Bi2AsPSe4I4 (Cm)

This crystal was derived from BiAsSe2I2 (Pm) by replacing 50% of the As by P in an ordered pattern.

How was it computed?
The geometry is from r2SCAN+D3(BJ) (our DFT code, 500 eV cutoff) under symmetry constraints. Single-point runs followed with G0W0@r2SCAN (VASP).

Computing times, on virtual CPUs of a shared AMD EPYC server
Method | k-points | One run
r2SCAN+D3(BJ) (our DFT code) | 4×4×4 | 3.1 min on 1 CPU
r2SCAN+rVV10 (VASP) | 4×4×4 | not given
TASK (VASP) | 4×4×4 | not given
DD-r2SCANH (VASP) | 2×2×2 | not given
HSE06+D3(BJ) (our DFT code) | 2×2×2 | 1.8 min on 1 CPU
G0W0@r2SCAN (VASP) | 2×2×2 | not given
evGW0@PBEsol (VASP) | 2×2×2 | not given
One run is the wall time to compute the 12-atom cell from scratch, at fixed geometry with those k-points, plus any analysis of its bands, orbitals and charges, which differs between methods. One run of DD-r2SCANH (VASP) leaves out the run for its permittivity. Semilocal runs correct the energies, forces and stresses of HSE06+D3(BJ) (our DFT code) for a coarse k-mesh, and a single run's time leaves them out.

The G0W0@r2SCAN gap is rough, as its basis and k-mesh aren't fully converged. Spin-orbit coupling is left out of the properties listed below, though the crystal holds Bi and I. The formation energy's elemental references include the I2 molecule and orthorhombic P.

Where are the atoms?
The crystal is monoclinic, Cm (No. 8), with a = 13.639 Å, b = 8.167 Å, c = 9.686 Å, β = 131.8°. Its sites are P 2a (0.0529, 0, 0.580); As 2a (0.5132, 0, 0.553); Se 4b (0.1907, 0.228, 0.665), 2a (0.5510, 0, 0.838), 2a (0.0515, 0, 0.820); I 4b (0.3078, 0.236, 0.387), 2a (0.9707, 0, 0.131), 2a (0.4853, 0, 0.180); Bi 4b (0.2514, 0.250, 0.001).

What does the calculation predict?
Property | r2SCAN+D3(BJ) | G0W0@r2SCAN
Band gap (eV) | 1.12 | 1.67
Formation energy (eV/atom) | −0.401 | n/a
Volume per atom (Å³) | 33.53 | n/a
Harmonic-mean electron mass (m_e) | 0.287 | n/a

In r2SCAN+D3(BJ) the gap is indirect; the valence edge is mainly Se p and I p. The self-consistent evGW0@PBEsol in the program VASP gives a band gap of 1.54 eV. LDA in the program VASP disagrees on the volume per atom, giving 30.66 Å³. The hybrid HSE06+D3(BJ) in our DFT code disagrees on the volume per atom, giving 30.96 Å³.

What is known of its stability?
At 0 K, r2SCAN+D3(BJ) finds it unstable, with imaginary vibration at the zone centre (down to 46i cm⁻¹).